Relaxed structures: Pt2AgGa2

One point defect at a time was put into Pt2AgGa2: Pt-on-Ag antisite; Pt vacancy. The perfect cell has 30 atoms. Its lattice was held, and the atoms relaxed.

A neutral Pt-on-Ag antisite in Pt2AgGa2 (P4/mbm), 30-atom cell, relaxed in r2SCAN:
{"group": "P4/m", "cell": {"a": 7.475, "c": 8.458}, "sites": [["Ag", "1c", 0.5, 0.5, 0], ["Ag", "2g", 0, 0, 0.3311], ["Ag", "2h", 0.5, 0.5, 0.3328], ["Ga", "4k", 0.154, 0.3431, 0.5], ["Ga", "8l", 0.1503, 0.338, 0.1648], ["Pt", "1a", 0, 0, 0], ["Pt", "4j", 0.1442, 0.6412, 0], ["Pt", "8l", 0.1446, 0.6408, 0.3336]]}

A neutral Pt-on-Ag antisite in Pt2AgGa2 (P4/mbm), 30-atom cell, relaxed in PBEsol:
{"group": "P4/m", "cell": {"a": 7.419, "c": 8.443}, "sites": [["Ag", "1c", 0.5, 0.5, 0], ["Ag", "2g", 0, 0, 0.3311], ["Ag", "2h", 0.5, 0.5, 0.3327], ["Ga", "4k", 0.1553, 0.3414, 0.5], ["Ga", "8l", 0.1513, 0.3362, 0.165], ["Pt", "1a", 0, 0, 0], ["Pt", "4j", 0.1436, 0.6396, 0], ["Pt", "8l", 0.1435, 0.6394, 0.3335]]}

A neutral Pt vacancy in Pt2AgGa2 (P4/mbm), 30-atom cell, relaxed in r2SCAN:
{"group": "Amm2", "cell": {"a": 8.458, "b": 10.572, "c": 10.572}, "sites": [["Ag", "4d", 0, 0.2347, 0.7401], ["Ag", "8f", 0.3319, 0.2486, 0.7514], ["Ga", "2b", 0.5, 0, 0.1555], ["Ga", "2b", 0.5, 0, 0.844], ["Ga", "4c", 0.1634, 0, 0.8413], ["Ga", "4c", 0.1659, 0, 0.1533], ["Ga", "4e", 0.5, 0.1523, 0.5048], ["Ga", "8f", 0.1642, 0.1502, 0.5045], ["Pt", "2a", 0, 0, 0.3578], ["Pt", "4c", 0.3242, 0, 0.6442], ["Pt", "4c", 0.3332, 0, 0.3563], ["Pt", "4d", 0, 0.1471, 0.9966], ["Pt", "8f", 0.3339, 0.1443, 0.001]]}

A neutral Pt vacancy in Pt2AgGa2 (P4/mbm), 30-atom cell, relaxed in PBEsol:
{"group": "Amm2", "cell": {"a": 8.443, "b": 10.492, "c": 10.492}, "sites": [["Ag", "4d", 0, 0.2412, 0.7424], ["Ag", "8f", 0.3322, 0.2487, 0.7508], ["Ga", "2b", 0.5, 0, 0.1568], ["Ga", "2b", 0.5, 0, 0.8422], ["Ga", "4c", 0.1624, 0, 0.8372], ["Ga", "4c", 0.166, 0, 0.1553], ["Ga", "4e", 0.5, 0.1548, 0.503], ["Ga", "8f", 0.1634, 0.1521, 0.5064], ["Pt", "2a", 0, 0, 0.3607], ["Pt", "4c", 0.3265, 0, 0.6422], ["Pt", "4c", 0.333, 0, 0.3578], ["Pt", "4d", 0, 0.1445, 0.9961], ["Pt", "8f", 0.3335, 0.1426, 0.0003]]}
